TaNb5N6 (Imm2)

The starting structure is that of NbN (P-6m2), with 1/6 of the Nb replaced by Ta in one ordered arrangement.

Method
Structure relaxed by r2SCAN in the program VASP. Relaxed separately: the machine-learned potential SevenNet-0.

Computing times, on virtual CPUs of a shared Intel Xeon server
Method | k-points | One run
r2SCAN (VASP) | 10×10×10 | 4.3 min on 8 CPUs
SevenNet-0 | n/a | under 1 s on 1 CPU
One run is the wall time to compute the 12-atom cell from scratch, at fixed geometry with those k-points, plus any analysis of its bands, orbitals and charges, which differs between methods.

The density of states is a broadened average over interpolated bands, and can be 20% or more from the value at the Fermi level itself.

Structure
The crystal is orthorhombic (Imm2). Its primitive cell in extended XYZ format, in Å:
12
Lattice="0 2.9508 0 5.1109 0 0 2.5554 -1.4754 -8.636" pbc="T T T"
N 4.271 1.475 -1.437
N 1.692 0 -1.432
N 1.704 0 -4.32
N 6.826 0 -7.199
N 4.259 1.475 -4.316
N 4.247 1.475 -7.204
Nb 3.408 0 -2.876
Nb 5.962 1.475 -2.883
Nb 5.963 1.475 -5.76
Nb 3.411 0 0
Nb 3.407 0 -5.753
Ta 0.847 1.475 0

Stability
At 0 K, SevenNet-0 finds no imaginary vibration in a supercell of 48 atoms.

Properties
Property | r2SCAN | SevenNet-0
Formation energy (eV/atom) | −1.378 | −0.997
Volume per atom (Å³) | 10.85 | 11.07
Bulk modulus (GPa) | n/a | 322
Density of states within 0.4 eV of E_F (states/eV per atom) | 0.12 | n/a

It has no band gap in r2SCAN, and the states at the Fermi level are mainly Nb d.